Relaxed structures: ZrTe2

A uniaxial stress strained ZrTe2 along [11-20]. Positive strain is tensile. The atoms and the rest of the lattice relaxed, so that the only stress is the imposed one.

ZrTe2 (P-3m1), relaxed in r2SCAN+D3(BJ) (VASP):
{"group": "P-3m1", "cell": {"a": 3.983, "c": 6.706}, "sites": [["Te", "2d", "1/3", "2/3", 0.264], ["Zr", "1a", 0, 0, 0]]}

ZrTe2 (P-3m1), relaxed in rev-vdW-DF2 (Quantum ESPRESSO):
{"group": "P-3m1", "cell": {"a": 3.942, "c": 6.661}, "sites": [["Te", "2d", "1/3", "2/3", 0.2708], ["Zr", "1a", 0, 0, 0]]}

ZrTe2 (P-3m1), relaxed in LDA (GPAW):
{"group": "P-3m1", "cell": {"a": 3.829, "c": 6.454}, "sites": [["Te", "2d", "1/3", "2/3", 0.2792], ["Zr", "1a", 0, 0, 0]]}

ZrTe2 (P-3m1), -2% uniaxial strain along [11-20], relaxed in r2SCAN+D3(BJ) (VASP):
{"group": "C2/m", "cell": {"a": 6.926, "b": 3.903, "c": 6.734, "beta": 90.43}, "sites": [["Te", "4i", 0.167, 0.5, 0.7349], ["Zr", "2a", 0, 0, 0]]}

ZrTe2 (P-3m1), -2% uniaxial strain along [11-20], relaxed in rev-vdW-DF2 (Quantum ESPRESSO):
{"group": "C2/m", "cell": {"a": 6.856, "b": 3.863, "c": 6.69, "beta": 90.47}, "sites": [["Te", "4i", 0.1669, 0.5, 0.7281], ["Zr", "2a", 0, 0, 0]]}

ZrTe2 (P-3m1), -1% uniaxial strain along [11-20], relaxed in r2SCAN+D3(BJ) (VASP):
{"group": "C2/m", "cell": {"a": 6.912, "b": 3.943, "c": 6.72, "beta": 90.23}, "sites": [["Te", "4i", 0.1668, 0.5, 0.7355], ["Zr", "2a", 0, 0, 0]]}

ZrTe2 (P-3m1), -1% uniaxial strain along [11-20], relaxed in rev-vdW-DF2 (Quantum ESPRESSO):
{"group": "C2/m", "cell": {"a": 6.842, "b": 3.903, "c": 6.674, "beta": 90.22}, "sites": [["Te", "4i", 0.1668, 0.5, 0.7286], ["Zr", "2a", 0, 0, 0]]}

ZrTe2 (P-3m1), +1% uniaxial strain along [11-20], relaxed in r2SCAN+D3(BJ) (VASP):
{"group": "C2/m", "cell": {"a": 6.886, "b": 4.023, "c": 6.688, "beta": 90.24}, "sites": [["Te", "4i", 0.1666, 0.5, 0.2637], ["Zr", "2a", 0, 0, 0]]}

ZrTe2 (P-3m1), +1% uniaxial strain along [11-20], relaxed in rev-vdW-DF2 (Quantum ESPRESSO):
{"group": "C2/m", "cell": {"a": 6.815, "b": 3.982, "c": 6.651, "beta": 90.22}, "sites": [["Te", "4i", 0.1665, 0.5, 0.2701], ["Zr", "2a", 0, 0, 0]]}

ZrTe2 (P-3m1), +2% uniaxial strain along [11-20], relaxed in r2SCAN+D3(BJ) (VASP):
{"group": "C2/m", "cell": {"a": 6.873, "b": 4.062, "c": 6.672, "beta": 90.47}, "sites": [["Te", "4i", 0.1665, 0.5, 0.2632], ["Zr", "2a", 0, 0, 0]]}

ZrTe2 (P-3m1), +2% uniaxial strain along [11-20], relaxed in rev-vdW-DF2 (Quantum ESPRESSO):
{"group": "C2/m", "cell": {"a": 6.801, "b": 4.021, "c": 6.636, "beta": 90.44}, "sites": [["Te", "4i", 0.1663, 0.5, 0.2696], ["Zr", "2a", 0, 0, 0]]}

ZrTe2 (P-3m1), +2% uniaxial strain along [11-20], relaxed in LDA (GPAW):
{"group": "C2/m", "cell": {"a": 6.604, "b": 3.905, "c": 6.431, "beta": 90.42}, "sites": [["Te", "4i", 0.1662, 0.5, 0.278], ["Zr", "2a", 0, 0, 0]]}

ZrTe2 (P-3m1), +2% uniaxial strain along [11-20], other dimensions held, relaxed in r2SCAN+D3(BJ) (VASP):
{"group": "C2/m", "cell": {"a": 6.898, "b": 4.062, "c": 6.706, "beta": 90.0}, "sites": [["Te", "4i", 0.165, 0.5, 0.7384], ["Zr", "2a", 0, 0, 0]]}

ZrTe2 (P-3m1), +2% uniaxial strain along [11-20], other dimensions held, relaxed in rev-vdW-DF2 (Quantum ESPRESSO):
{"group": "C2/m", "cell": {"a": 6.828, "b": 4.021, "c": 6.661, "beta": 90.0}, "sites": [["Te", "4i", 0.1649, 0.5, 0.7317], ["Zr", "2a", 0, 0, 0]]}
